Relaxed structures: RuCuAl4

One point defect at a time was put into RuCuAl4: Cu vacancy; Ru-on-Cu antisite; H interstitial. The perfect cell has 24 atoms. Its lattice was held, and the atoms relaxed.

A neutral Cu vacancy in RuCuAl4 (I422), 24-atom cell, relaxed in r2SCAN (VASP):
{"group": "I422", "cell": {"a": 8.397, "c": 10.302}, "sites": [["Al", "16k", 0.0645, 0.2468, 0.6267], ["Al", "16k", 0.0729, 0.2514, 0.1246], ["Cu", "2a", 0, 0, 0], ["Cu", "4d", 0, 0.5, 0.25], ["Ru", "4c", 0, 0.5, 0], ["Ru", "4e", 0, 0, 0.2501]]}

A neutral Ru-on-Cu antisite in RuCuAl4 (I422), 24-atom cell, relaxed in r2SCAN (VASP):
{"group": "I422", "cell": {"a": 8.397, "c": 10.302}, "sites": [["Al", "16k", 0.0676, 0.2522, 0.1276], ["Al", "16k", 0.0718, 0.2485, 0.624], ["Cu", "2a", 0, 0, 0], ["Cu", "4d", 0, 0.5, 0.25], ["Ru", "2b", 0, 0, 0.5], ["Ru", "4c", 0, 0.5, 0], ["Ru", "4e", 0, 0, 0.2412]]}

A neutral H interstitial in RuCuAl4 (I422), 24-atom cell, relaxed in r2SCAN (VASP) (doubtful: the cells may differ in a second way, such as a distortion that only some of them made, so their differences needn't come from the stated change):
{"group": "F222", "cell": {"a": 10.302, "b": 11.875, "c": 11.875}, "sites": [["Al", "16k", 0.1173, 0.0888, 0.4065], ["Al", "16k", 0.1239, 0.1664, 0.6675], ["Al", "16k", 0.1257, 0.1447, 0.1462], ["Al", "16k", 0.1317, 0.1064, 0.8971], ["Cu", "8f", 0, 0.2486, 0.5], ["Cu", "8i", 0.25, 0.001, 0.75], ["H", "4b", 0, 0, 0.5], ["Ru", "8g", 0, 0, 0.2418], ["Ru", "8h", 0.25, 0.25, 0.0088]]}

A neutral H interstitial in RuCuAl4 (I422), 24-atom cell, relaxed in PBEsol (VASP):
{"group": "F222", "cell": {"a": 10.226, "b": 11.89, "c": 11.89}, "sites": [["Al", "16k", 0.1233, 0.0867, 0.4101], ["Al", "16k", 0.1234, 0.1655, 0.6669], ["Al", "16k", 0.1246, 0.1635, 0.1628], ["Al", "16k", 0.1285, 0.0902, 0.9122], ["Cu", "8f", 0, 0.2489, 0.5], ["Cu", "8i", 0.25, 0.0004, 0.75], ["H", "4b", 0, 0, 0.5], ["Ru", "8g", 0, 0, 0.2439], ["Ru", "8h", 0.25, 0.25, 0.0014]]}
